KLiAgSb (F-43m)

This crystal was built from NaLiAgSb (F-43m) by replacing Na by K.

We optimised the atoms and lattice with plane-wave HSE06 in VASP, keeping the symmetry. We then ran RPA@r2SCAN (VASP) on the result. For comparison we relaxed it with r2SCAN (VASP).

Computing times, on virtual CPUs of a shared Intel Xeon server
Method | k-points | One run
HSE06 (VASP) | 5×5×5 | not given
r2SCAN (VASP) | 8×8×8 | not given
r2SCAN+D3(BJ) (GPAW) | 8×8×8 | 74 s on 2 CPUs
TASK (VASP) | 8×8×8 | not given
HSE12s (VASP) | 3×3×3 | not given
RPA@r2SCAN (VASP) | n/a | not given
One run is the wall time to compute the 4-atom cell from scratch, at fixed geometry with those k-points, plus any analysis of its bands, orbitals and charges, which differs between methods. Semilocal runs correct the energies, forces and stresses of HSE06 (VASP) and HSE12s (VASP) for a coarse k-mesh, and a single run's time leaves them out. The RPA's time for a cell covers about twenty starts of its program, on the primitive cell and several k-meshes, which count as one run.

A machine-learned potential finds that this structure, once disturbed, distorts and gains at least 167 meV per atom. Spin-orbit coupling is left out of the properties listed below, though the crystal holds Sb. The RPA's numerical error is about 5 meV per atom in a crystal with a clear gap and 15 in one without, or at times three times that, so it doesn't resolve smaller differences.

Cubic, F-43m (No. 216), with a = 7.218 Å
Li 4c (1/4, 1/4, 1/4)
K 4a (0, 0, 0)
Ag 4d (1/4, 1/4, 3/4)
Sb 4b (0, 0, 1/2)

At 0 K, PBEsol in the program Quantum ESPRESSO finds no imaginary vibration at the zone centre, though the machine-learned potential PET-OMat-S finds it unstable, with imaginary vibration in a supercell of 32 atoms (down to 42i cm⁻¹).

Band gap (eV): HSE06 gives 0.73, r2SCAN gives 0.59
Formation energy (eV/atom): HSE06 gives −0.330, r2SCAN gives −0.353, RPA@r2SCAN gives −0.334
Volume per atom (Å³): HSE06 gives 23.50, r2SCAN gives 23.31
Harmonic-mean electron mass (m_e): r2SCAN gives 0.062
Harmonic-mean hole mass (m_e): r2SCAN gives 0.12

In HSE06 the gap is direct; the valence edge is mainly Sb p; the conduction edge is mainly Sb s and Ag s. Local-orbital PBEsol in the program GPAW disagrees on the band gap, giving 0.00 eV. TASK in the program VASP disagrees on the band gap, giving 1.19 eV.